Relaxed structures: Ti2NbCN2

Biaxial strain was applied to Ti2NbCN2 in the (0001) plane. Positive strain is tensile. Indices refer to the conventional cell of the ordered crystal (P-3m1). The atoms and the rest of the lattice relaxed, so that the only stress is the imposed one.

Ti2NbCN2 (P-3m1), unstable to distortion according to a learned potential, relaxed in PBEsol (Quantum ESPRESSO):
{"group": "P-3m1", "cell": {"a": 3.025, "c": 7.501}, "sites": [["C", "1b", 0, 0, 0.5], ["N", "2d", "1/3", "2/3", 0.825], ["Nb", "1a", 0, 0, 0], ["Ti", "2d", "1/3", "2/3", 0.337]]}

Ti2NbCN2 (P-3m1), -1.5% biaxial strain in the (0001) plane, relaxed in PBEsol (Quantum ESPRESSO):
{"group": "P-3m1", "cell": {"a": 2.98, "c": 7.596}, "sites": [["C", "1b", 0, 0, 0.5], ["N", "2d", "1/3", "2/3", 0.8235], ["Nb", "1a", 0, 0, 0], ["Ti", "2d", "1/3", "2/3", 0.3376]]}

Ti2NbCN2 (P-3m1), -3% biaxial strain in the (0001) plane, relaxed in PBEsol (Quantum ESPRESSO):
{"group": "P-3m1", "cell": {"a": 2.935, "c": 7.699}, "sites": [["C", "1b", 0, 0, 0.5], ["N", "2d", "1/3", "2/3", 0.8221], ["Nb", "1a", 0, 0, 0], ["Ti", "2d", "1/3", "2/3", 0.3386]]}

Ti2NbCN2 (P-3m1), -4.5% biaxial strain in the (0001) plane, relaxed in PBEsol (Quantum ESPRESSO):
{"group": "P-3m1", "cell": {"a": 2.889, "c": 7.8}, "sites": [["C", "1b", 0, 0, 0.5], ["N", "2d", "1/3", "2/3", 0.8208], ["Nb", "1a", 0, 0, 0], ["Ti", "2d", "1/3", "2/3", 0.3394]]}

Ti2NbCN2 (P-3m1), -4.5% biaxial strain in the (0001) plane, other dimensions held, relaxed in PBEsol (Quantum ESPRESSO):
{"group": "P-3m1", "cell": {"a": 2.889, "c": 7.501}, "sites": [["C", "1b", 0, 0, 0.5], ["N", "2d", "1/3", "2/3", 0.8212], ["Nb", "1a", 0, 0, 0], ["Ti", "2d", "1/3", "2/3", 0.3381]]}
